Relaxed structures: Hf3ZrMn2

One point defect at a time was put into Hf3ZrMn2: Hf vacancy (14-fold site); Hf vacancy (4-fold site). The perfect cell has 24 atoms. Its lattice was held, and the atoms relaxed.

Hf3ZrMn2 (P4/mmm), relaxed in PBEsol:
{"group": "P4/mmm", "cell": {"a": 3.15, "c": 10.503}, "sites": [["Hf", "1a", 0, 0, 0], ["Hf", "2g", 0, 0, 0.2904], ["Mn", "2h", 0.5, 0.5, 0.1524], ["Zr", "1d", 0.5, 0.5, 0.5]]}

Hf3ZrMn2 (P4/mmm), relaxed in r2SCAN:
{"group": "P4/mmm", "cell": {"a": 3.177, "c": 10.698}, "sites": [["Hf", "1a", 0, 0, 0], ["Hf", "2g", 0, 0, 0.2861], ["Mn", "2h", 0.5, 0.5, 0.1512], ["Zr", "1d", 0.5, 0.5, 0.5]]}

A neutral Hf vacancy (14-fold site) in Hf3ZrMn2 (P4/mmm), 24-atom cell, spin-polarized, relaxed in PBEsol:
{"group": "I4/mmm", "cell": {"a": 6.301, "c": 21.007}, "sites": [["Hf", "2b", 0, 0, 0.5], ["Hf", "4c", 0, 0.5, 0], ["Hf", "4e", 0, 0, 0.1361], ["Hf", "4e", 0, 0, 0.3529], ["Hf", "8g", 0, 0.5, 0.1453], ["Mn", "16m", 0.2434, 0.2434, 0.425], ["Zr", "8f", 0.25, 0.25, 0.25]]}

A neutral Hf vacancy (14-fold site) in Hf3ZrMn2 (P4/mmm), 24-atom cell, spin-polarized, relaxed in r2SCAN (doubtful):
{"group": "I4/mmm", "cell": {"a": 6.353, "c": 21.396}, "sites": [["Hf", "2b", 0, 0, 0.5], ["Hf", "4c", 0, 0.5, 0], ["Hf", "4e", 0, 0, 0.1574], ["Hf", "4e", 0, 0, 0.3531], ["Hf", "8g", 0, 0.5, 0.1475], ["Mn", "16m", 0.2124, 0.2124, 0.0661], ["Zr", "8f", 0.25, 0.25, 0.25]]}

A neutral Hf vacancy (4-fold site) in Hf3ZrMn2 (P4/mmm), 24-atom cell, spin-polarized, relaxed in PBEsol:
{"group": "I4mm", "cell": {"a": 6.301, "c": 21.007}, "sites": [["Hf", "2a", 0, 0, 0.0057], ["Hf", "2a", 0, 0, 0.3546], ["Hf", "2a", 0, 0, 0.4986], ["Hf", "2a", 0, 0, 0.6455], ["Hf", "2a", 0, 0, 0.8545], ["Hf", "4b", 0, 0.5, 0.1436], ["Hf", "4b", 0, 0.5, 0.3534], ["Hf", "4b", 0, 0.5, 0.4993], ["Mn", "8c", 0.2433, 0.2433, 0.5753], ["Mn", "8c", 0.2491, 0.2491, 0.9253], ["Zr", "8c", 0.2487, 0.2487, 0.7503]]}

A neutral Hf vacancy (4-fold site) in Hf3ZrMn2 (P4/mmm), 24-atom cell, spin-polarized, relaxed in r2SCAN (doubtful):
{"group": "I4mm", "cell": {"a": 6.353, "c": 21.396}, "sites": [["Hf", "2a", 0, 0, 0.0345], ["Hf", "2a", 0, 0, 0.3493], ["Hf", "2a", 0, 0, 0.4831], ["Hf", "2a", 0, 0, 0.6692], ["Hf", "2a", 0, 0, 0.8302], ["Hf", "4b", 0, 0.5, 0.0007], ["Hf", "4b", 0, 0.5, 0.1443], ["Hf", "4b", 0, 0.5, 0.3505], ["Mn", "8c", 0.2061, 0.2061, 0.9279], ["Mn", "8c", 0.2085, 0.2085, 0.5751], ["Zr", "8c", 0.2329, 0.2329, 0.2464]]}
